Relaxed structures: TaW3SSe7

One point defect at a time was put into TaW3SSe7: Se vacancy (site 1 of 7); Se vacancy (site 2 of 7); Se interstitial. The perfect cell has 24 atoms. Its lattice was held, and the atoms relaxed.

TaW3SSe7 (Pm), relaxed in r2SCAN+rVV10:
{"group": "Pm", "cell": {"a": 5.761, "b": 3.325, "c": 12.953, "beta": 90.06}, "sites": [["S", "1a", 0.6637, 0, 0.1278], ["Se", "1a", 0.333, 0, 0.6237], ["Se", "1a", 0.3345, 0, 0.8792], ["Se", "1a", 0.6647, 0, 0.3796], ["Se", "1b", 0.1691, 0.5, 0.3726], ["Se", "1b", 0.1696, 0.5, 0.1191], ["Se", "1b", 0.8333, 0.5, 0.8794], ["Se", "1b", 0.8336, 0.5, 0.6237], ["Ta", "1b", 0.8224, 0.5, 0.2458], ["W", "1a", 0.3424, 0, 0.2461], ["W", "1a", 0.667, 0, 0.7514], ["W", "1b", 0.1668, 0.5, 0.7517]]}

TaW3SSe7 (Pm), relaxed in rVV10:
{"group": "Pm", "cell": {"a": 5.845, "b": 3.374, "c": 13.007, "beta": 90.07}, "sites": [["S", "1b", 0.6637, 0.5, 0.1266], ["Se", "1a", 0.1688, 0, 0.3744], ["Se", "1a", 0.1692, 0, 0.1169], ["Se", "1a", 0.8333, 0, 0.8813], ["Se", "1a", 0.8336, 0, 0.6218], ["Se", "1b", 0.3329, 0.5, 0.6218], ["Se", "1b", 0.3347, 0.5, 0.8812], ["Se", "1b", 0.665, 0.5, 0.3814], ["Ta", "1a", 0.8226, 0, 0.2455], ["W", "1a", 0.1668, 0, 0.7517], ["W", "1b", 0.3423, 0.5, 0.246], ["W", "1b", 0.6671, 0.5, 0.7514]]}

A neutral Se vacancy (site 1 of 7) in TaW3SSe7 (Pm), 24-atom cell, relaxed in r2SCAN+rVV10:
23
Lattice="-5.7607 3.3248 -0.003 5.7607 3.3248 0.003 -0.0071 -3.3248 -12.9527" pbc="T T T"
Se -0.964 -1.662 -11.423
Se -0.959 1.662 -11.429
S -3.806 0.002 -11.307
S 1.955 -0.002 -11.304
Ta 1.038 -1.662 -9.778
W -1.952 0.004 -9.775
W 3.808 -0.004 -9.772
Ta 1.039 1.662 -9.78
Se -0.954 1.662 -8.136
Se 4.804 1.662 -8.136
Se 1.95 0 -8.048
Se 1.95 3.325 -8.048
Se -4.829 1.662 -4.922
Se -1.964 -0.03 -4.838
Se 0.968 1.662 -4.837
Se -1.964 3.355 -4.838
W -0.988 1.662 -3.206
W -3.912 3.25 -3.213
W 1.849 3.399 -3.209
W -0.904 4.987 -3.21
Se 0.928 1.662 -1.561
Se -1.949 3.318 -1.564
Se 3.812 3.331 -1.561

A neutral Se vacancy (site 1 of 7) in TaW3SSe7 (Pm), 24-atom cell, relaxed in rVV10:
23
Lattice="-5.8454 3.3737 -0.0036 5.8454 3.3737 0.0036 -0.0084 -3.3737 -13.0073" pbc="T T T"
Se -0.978 -1.687 -11.501
Se -0.972 1.687 -11.509
S -3.863 0.002 -11.372
S 1.983 -0.002 -11.368
Ta 1.051 -1.687 -9.825
W -1.979 0.005 -9.82
W 3.866 -0.005 -9.817
Ta 1.049 1.687 -9.827
Se 1.976 0.001 -8.062
Se -0.968 1.687 -8.147
Se 4.874 1.687 -8.149
Se 1.976 3.373 -8.062
Se -4.901 1.687 -4.982
Se -1.993 -0.03 -4.874
Se 0.982 1.687 -4.872
Se -1.993 3.404 -4.874
W -1.002 1.687 -3.213
W -3.978 3.284 -3.22
W 1.867 3.463 -3.217
W -0.901 5.06 -3.217
Se 0.944 1.687 -1.538
Se -1.98 3.368 -1.542
Se 3.865 3.379 -1.538

A neutral Se vacancy (site 2 of 7) in TaW3SSe7 (Pm), 24-atom cell, relaxed in r2SCAN+rVV10:
23
Lattice="-5.7607 3.3248 -0.003 5.7607 3.3248 0.003 -0.0071 -3.3248 -12.9527" pbc="T T T"
Se -0.965 1.662 -11.569
Se -1.041 -1.662 -11.36
S -3.793 -0.033 -11.227
S 1.968 0.033 -11.224
Ta 0.967 -1.662 -9.761
W 3.894 -0.175 -9.735
W -1.866 0.175 -9.738
Ta 0.804 1.662 -9.743
Se 1.957 -0.014 -8.063
Se 4.756 1.662 -8.121
Se 1.957 3.339 -8.063
Se -1.921 0.002 -4.882
Se -4.807 1.662 -4.885
Se 0.951 1.662 -4.883
Se -1.921 3.323 -4.882
W -0.964 1.662 -3.222
W -3.847 3.326 -3.231
W 1.914 3.324 -3.228
W -0.965 4.987 -3.224
Se 0.958 1.662 -1.567
Se -1.932 3.324 -1.574
Se 3.829 3.326 -1.571
Se 0.96 4.987 -1.572

A neutral Se vacancy (site 2 of 7) in TaW3SSe7 (Pm), 24-atom cell, relaxed in rVV10:
23
Lattice="-5.8454 3.3737 -0.0036 5.8454 3.3737 0.0036 -0.0084 -3.3737 -13.0073" pbc="T T T"
Se -0.978 1.687 -11.644
Se -1.053 -1.687 -11.422
S -3.851 -0.033 -11.278
S 1.995 0.033 -11.275
Ta 0.985 -1.687 -9.797
W 3.951 -0.18 -9.769
W -1.894 0.18 -9.772
Ta 0.814 1.687 -9.779
Se 1.982 -0.011 -8.064
Se 4.827 1.687 -8.126
Se 1.982 3.385 -8.064
Se -1.95 0.002 -4.934
Se -4.879 1.687 -4.937
Se 0.963 1.687 -4.936
Se -1.95 3.371 -4.934
W -3.904 3.375 -3.252
W -0.979 1.687 -3.24
W 1.941 3.372 -3.248
W -0.98 5.06 -3.243
Se 0.971 1.687 -1.553
Se -1.962 3.372 -1.563
Se 3.884 3.375 -1.559
Se 0.974 5.06 -1.56

A neutral Se interstitial in TaW3SSe7 (Pm), 24-atom cell, relaxed in r2SCAN+rVV10 (doubtful: the cells may differ in a second way, such as a distortion that only some of them made, so their differences needn't come from the stated change):
25
Lattice="-5.7607 3.3248 -0.003 5.7607 3.3248 0.003 -0.0071 -3.3248 -12.9527" pbc="T T T"
Se -0.543 -0.86 -11.663
Se -0.5 2.453 -11.701
S -3.407 0.779 -11.623
S 2.345 0.83 -11.597
Ta 1.541 -0.883 -10.104
W 4.191 0.716 -10.116
W -1.594 0.877 -10.102
Ta 1.441 2.489 -10.018
Se -0.555 -0.874 -8.68
Se -0.55 2.468 -8.389
Se -3.381 0.825 -8.287
Se 2.385 0.798 -8.317
Se -0.144 -0.121 -6.566
Se -2.405 2.508 -4.617
Se 3.336 2.522 -4.581
Se 0.49 4.162 -4.589
Se 0.503 0.899 -4.433
W -1.479 0.857 -2.912
W -4.305 2.487 -2.924
W 1.459 2.557 -2.879
W -1.447 4.176 -2.946
Se 0.478 0.849 -1.302
Se -2.408 2.525 -1.297
Se 3.366 2.507 -1.277
Se 0.463 4.189 -1.291

A neutral Se interstitial in TaW3SSe7 (Pm), 24-atom cell, relaxed in rVV10 (doubtful: the cells may differ in a second way, such as a distortion that only some of them made, so their differences needn't come from the stated change):
25
Lattice="-5.8454 3.3737 -0.0036 5.8454 3.3737 0.0036 -0.0084 -3.3737 -13.0073" pbc="T T T"
Se -0.507 2.477 -11.763
Se -0.562 -0.89 -11.721
S -3.468 0.773 -11.671
S 2.365 0.833 -11.654
W 4.229 0.691 -10.152
Ta 1.564 -0.905 -10.142
W -1.628 0.891 -10.137
Ta 1.453 2.507 -10.039
Se -0.576 -0.913 -8.722
Se -0.565 2.49 -8.379
Se -3.441 0.826 -8.285
Se 2.406 0.792 -8.306
Se -0.154 -0.127 -6.589
Se -2.431 2.558 -4.679
Se 3.392 2.575 -4.638
Se 0.507 4.237 -4.648
Se 0.528 0.94 -4.464
W -1.461 4.25 -2.975
W -1.498 0.886 -2.935
W -4.356 2.533 -2.949
W 1.495 2.619 -2.896
Se 0.496 0.877 -1.3
Se -2.436 2.577 -1.292
Se 3.427 2.557 -1.27
Se 0.475 4.266 -1.286
